Relaxed structures: Ga2O3

The amount of Cd in Ga2O3 was varied, by putting it in place of one Ga atom in cells of 20 and 10 atoms. In each cell the atoms and the lattice relaxed.

Cd substituting for Ga in Ga2O3 (R-3c), 12.5% Cd, spin-polarized, relaxed in PBEsol (VASP):
20
Lattice="2.5384 4.3966 0 2.5384 -4.3966 0 -2.5384 1.4655 -9.1083" pbc="T T T"
Ga 0 0 -8.847
O 0.94 -1.495 -8.083
O 0.824 1.561 -8.083
O 0.774 4.33 -8.083
Ga 2.538 1.466 -7.176
Cd 0 2.931 -6.416
O 1.654 0.327 -5.657
O -1.111 1.269 -5.657
O 1.995 2.8 -5.657
Ga 0 0 -4.759
Ga 2.538 1.466 -4.217
O 0.785 -1.331 -3.387
O 3.531 -0.015 -3.387
O 0.76 1.346 -3.387
Ga 2.538 -1.466 -2.564
Ga 0 0 -1.929
O 1.756 -2.795 -1.165
O 1.778 -0.124 -1.165
O 1.542 2.919 -1.165
Ga 2.538 1.466 -0.3

Cd substituting for Ga in Ga2O3 (R-3c), 25% Cd, spin-polarized, relaxed in PBEsol (VASP):
10
Lattice="2.5798 4.4683 0 -2.5798 4.4683 0 0 -2.9789 4.5894" pbc="T T T"
Ga 0 2.979 0.287
O 0.944 1.446 1.066
O -1.8 2.928 1.066
O 0.856 4.563 1.066
Ga 0 0 1.967
Cd 0 5.958 2.751
O -0.547 1.366 3.456
O 1.67 3.312 3.456
O -1.124 4.259 3.456
Ga 0 2.979 4.375
